Relaxed structures: TaTi3Si2Ge2

In TaTi3Si2Ge2, every Ta atom was replaced by V, Zr or Nb. Each began in the structure of TaTi3Si2Ge2, and the atoms and the lattice relaxed within its symmetry.

NbTi3Si2Ge2 (Pmmm), relaxed in PBE (VASP):
{"group": "Pmmm", "cell": {"a": 3.65, "b": 4.573, "c": 7.553}, "sites": [["Ge", "2q", 0, 0, 0.2442], ["Nb", "1d", 0.5, 0, 0.5], ["Si", "2t", 0.5, 0.5, 0.2499], ["Ti", "1b", 0.5, 0, 0], ["Ti", "1e", 0, 0.5, 0], ["Ti", "1g", 0, 0.5, 0.5]]}
